Crystal record: Nb3Cr8Al (R3m)

The starting structure is Materials Project mp-1220664.

Method
VASP relaxed the atoms and the lattice in PBE, with PBE PAW potentials (Al, Cr_pv, Nb_pv), a 520 eV cutoff, Gaussian smearing of 0.1 eV and 6×6×6 k-points along the computed cell's own vectors. The spins are collinear and spin–orbit coupling is left out, so no moment has an orbital part. An atom's moment is the part within a sphere round it, so the atoms' moments needn't add up to the cell's.

Computing times, on virtual CPUs of a shared Intel Xeon server
Method | k-points | Work | Runs | Total CPU time
PBE (VASP) | 6×6×6 | 1 cell of 12 atoms, relaxed | 5 | 6.5 h
A total includes any relaxation, mostly from another method's geometry, and further runs for band edges, spin states, other properties or references, whose cells and meshes can differ.

The PBE formation energy is against the pure elements, each relaxed by the same method, and has no fitted corrections. In a test on known compounds, such values lay typically 0.05 eV per atom from measured enthalpies, and over 0.18 in one case of ten. It doesn't show whether the crystal is stable against other compounds.

Structure
The crystal is trigonal (R3m). Its 12-atom cell in extended XYZ format, in Å:
12
Lattice="2.4386 4.2238 0 -2.4386 4.2238 0 0 -2.8158 7.9621" pbc="T T T"
Al 0 0 2.983
Cr 1.218 2.113 1.511
Cr -1.213 0.7 5.452
Cr -1.218 2.113 1.511
Cr 1.213 0.7 5.452
Cr 0 5.632 3.487
Cr 0 0 7.466
Cr 0 4.222 1.511
Cr 0 -1.401 5.452
Nb 0 2.816 6.969
Nb 0 0 0.042
Nb 0 2.816 3.947

Spin moments in μB, in the same order of atoms:
PBE: 0.00 0.00 0.00 0.00 0.00 0.00 0.00 0.00 0.00 0.00 0.00 0.00

Results
Property | Method and value
Net spin moment of the 12-atom cell | PBE gives 0.00 μB
Formation energy | PBE gives −0.066 eV/atom
Volume | PBE gives 13.67 Å³ per atom

In PBE the state given has no atom with a moment of 0.1 μB or more, and no gap or one of under 0.1 eV. Its spins started with sizes of 3 μB on Cr. The crystal was first relaxed from a start with parallel spins, and two other patterns of signs were then tried at that geometry. Both ended with much the same moments as the first. An order that wasn't tried may lie lower. The relaxation kept the symmetry of the atoms and their starting spins. Any distortions of under 0.02 Å were then averaged out.